Relaxed structures: In4Se3S

One point defect at a time was put into a sheet of In4Se3S: In vacancy (site 3 of 8); In vacancy (site 8 of 8); Se vacancy (site 3 of 6). The perfect cell has 32 atoms. Its lattice was held, and the atoms relaxed.

A neutral In vacancy (site 3 of 8) in a sheet of In4Se3S, 32-atom cell, spin-polarized, relaxed in r2SCAN:
31
Lattice="-13.8379 0 0 0 -7.9973 0 0 0 18.4438" pbc="T T F"
Se -11.559 -3.999 6.391
Se -11.601 0 6.408
S -1.188 -5.999 6.64
S -4.57 -3.999 6.643
S -1.188 -1.998 6.64
Se -7.907 -6.281 7.072
Se -7.907 -1.716 7.072
S -4.807 0 7.213
In -10.471 -6.003 7.737
In -6.849 -3.999 7.689
In -0.031 -3.999 7.749
In -10.471 -1.994 7.737
In -3.428 -5.958 7.824
In -3.428 -2.039 7.824
In -0.054 0 7.753
In -6.77 0 9.111
In -10.473 -6.001 10.506
In -10.473 -1.996 10.506
In -3.421 -5.945 10.583
In -13.82 -3.999 10.585
In -6.901 -3.999 10.632
In -3.421 -2.053 10.583
In -0.01 0 10.57
Se -7.946 -6.291 11.179
Se -7.946 -1.706 11.179
Se -4.914 0 11.258
Se -1.135 -6.001 11.895
Se -11.491 -3.999 11.888
Se -4.627 -3.999 11.921
Se -1.135 -1.996 11.895
Se -11.542 0 11.865

A neutral In vacancy (site 3 of 8) in a sheet of In4Se3S, 32-atom cell, spin-polarized, relaxed in PBEsol:
31
Lattice="-13.7009 0 0 0 -7.9194 0 0 0 18.4438" pbc="T T F"
Se -11.443 -3.96 6.39
Se -11.489 0 6.399
S -1.173 -5.94 6.631
S -4.526 -3.96 6.64
S -1.173 -1.979 6.631
Se -7.82 -6.249 7.07
Se -7.82 -1.67 7.07
S -4.78 0 7.2
In -10.366 -5.948 7.748
In -6.79 -3.96 7.702
In -10.366 -1.971 7.748
In -3.393 -5.902 7.831
In -0.03 -3.96 7.763
In -3.393 -2.017 7.831
In -0.052 0 7.764
In -6.7 0 9.106
In -10.371 -5.946 10.501
In -10.371 -1.973 10.501
In -3.385 -5.888 10.575
In -13.684 -3.96 10.573
In -6.838 -3.96 10.624
In -3.385 -2.031 10.575
In -0.01 0 10.557
Se -7.855 -6.262 11.176
Se -7.855 -1.657 11.176
Se -4.892 0 11.259
Se -1.121 -5.943 11.903
Se -11.376 -3.96 11.896
Se -4.58 -3.96 11.926
Se -1.121 -1.976 11.903
Se -11.432 0 11.879

A neutral In vacancy (site 8 of 8) in a sheet of In4Se3S, 32-atom cell, spin-polarized, relaxed in r2SCAN:
31
Lattice="-13.8379 0 0 0 -7.9973 0 0 0 18.4438" pbc="T T F"
Se -11.633 -3.999 6.347
Se -7.795 -5.974 6.354
Se -7.795 -2.024 6.354
Se -11.447 0 6.365
S -4.39 0 6.828
S -4.331 -3.999 6.886
S -0.999 -6.112 7.233
S -0.999 -1.885 7.233
In -10.193 -5.928 7.468
In -10.193 -2.069 7.468
In -6.761 0 7.74
In -6.721 -3.999 7.781
In -3.411 -6.039 8.137
In -13.687 -3.999 8.077
In -3.411 -1.958 8.137
In -13.419 0 8.124
In -10.513 -5.955 10.222
In -10.513 -2.042 10.222
Se -12.276 0 10.549
In -6.999 0 10.534
In -7.08 -3.999 10.578
In -3.564 -6 10.924
In -0.191 -3.999 10.927
In -3.564 -1.997 10.924
Se -8.335 -6.055 11.72
Se -11.506 -3.999 11.708
Se -8.335 -1.943 11.72
Se -1.205 -6.129 11.935
Se -1.205 -1.868 11.935
Se -4.886 -3.999 12.05
Se -4.857 0 12.073

A neutral In vacancy (site 8 of 8) in a sheet of In4Se3S, 32-atom cell, spin-polarized, relaxed in PBEsol:
31
Lattice="-13.7009 0 0 0 -7.9194 0 0 0 18.4438" pbc="T T F"
Se -11.52 -3.96 6.339
Se -7.72 -5.914 6.358
Se -7.72 -2.006 6.358
Se -11.346 0 6.387
S -4.349 0 6.808
S -4.294 -3.96 6.871
S -0.993 -6.051 7.218
S -0.993 -1.869 7.218
In -10.096 -5.865 7.495
In -10.096 -2.055 7.495
In -6.658 -3.96 7.801
In -6.695 0 7.753
In -3.382 -5.979 8.133
In -13.539 -3.96 8.089
In -3.382 -1.94 8.133
In -13.3 0 8.156
In -10.419 -5.9 10.231
In -10.419 -2.019 10.231
In -6.926 0 10.523
In -7.012 -3.96 10.575
Se -12.197 0 10.583
In -3.528 -5.947 10.9
In -0.172 -3.96 10.908
In -3.528 -1.973 10.9
Se -8.252 -5.999 11.735
Se -11.378 -3.96 11.744
Se -8.252 -1.921 11.735
Se -1.157 -6.124 11.87
Se -1.157 -1.796 11.87
Se -4.825 -3.96 12.053
Se -4.808 0 12.08

A neutral Se vacancy (site 3 of 6) in a sheet of In4Se3S, 32-atom cell, relaxed in r2SCAN:
31
Lattice="-13.8379 0 0 0 -7.9973 0 0 0 18.4438" pbc="T T F"
Se -8.032 -1.999 6.343
Se -8.047 -5.998 6.52
Se -11.589 -3.988 6.51
Se -11.589 -0.01 6.51
S -4.56 -3.995 6.748
S -1.193 -1.999 6.736
S -4.56 -0.004 6.748
S -1.204 -5.998 6.795
In -6.902 -3.942 7.729
In -10.322 -1.999 7.747
In -6.902 -0.057 7.729
In -10.408 -5.998 7.763
In -0.039 -3.984 7.848
In -0.039 -0.015 7.848
In -3.485 -5.998 7.898
In -3.449 -1.999 7.877
In -10.387 -5.998 10.551
In -13.793 -3.963 10.648
In -7.091 -3.799 10.555
In -9.934 -1.999 10.563
In -7.091 -0.199 10.555
In -13.793 -0.036 10.648
In -3.564 -5.998 10.695
In -3.475 -1.999 10.671
Se -8.057 -5.998 11.767
Se -11.39 -3.914 11.809
Se -11.39 -0.085 11.809
Se -1.153 -5.998 11.892
Se -4.777 -3.947 11.897
Se -4.777 -0.052 11.897
Se -1.156 -1.999 11.956

A neutral Se vacancy (site 3 of 6) in a sheet of In4Se3S, 32-atom cell, relaxed in PBEsol:
31
Lattice="-13.7009 0 0 0 -7.9194 0 0 0 18.4438" pbc="T T F"
Se -7.955 -1.98 6.322
Se -7.968 -5.94 6.515
Se -11.473 -3.948 6.507
Se -11.473 -0.011 6.507
S -4.514 -3.955 6.739
S -1.18 -1.98 6.73
S -4.514 -0.005 6.739
S -1.191 -5.94 6.79
In -6.837 -3.896 7.74
In -6.837 -0.064 7.74
In -10.304 -5.94 7.778
In -10.209 -1.98 7.754
In -3.453 -5.94 7.91
In -0.037 -3.944 7.862
In -3.415 -1.98 7.889
In -0.037 -0.015 7.862
In -10.284 -5.94 10.545
In -7.032 -3.744 10.542
In -9.825 -1.98 10.547
In -7.032 -0.216 10.542
In -13.653 -3.922 10.64
In -13.653 -0.037 10.64
In -3.536 -5.94 10.686
In -3.439 -1.98 10.662
Se -7.968 -5.94 11.767
Se -11.269 -3.868 11.819
Se -11.269 -0.092 11.819
Se -1.142 -5.94 11.899
Se -4.74 -3.905 11.901
Se -4.74 -0.054 11.901
Se -1.145 -1.98 11.967
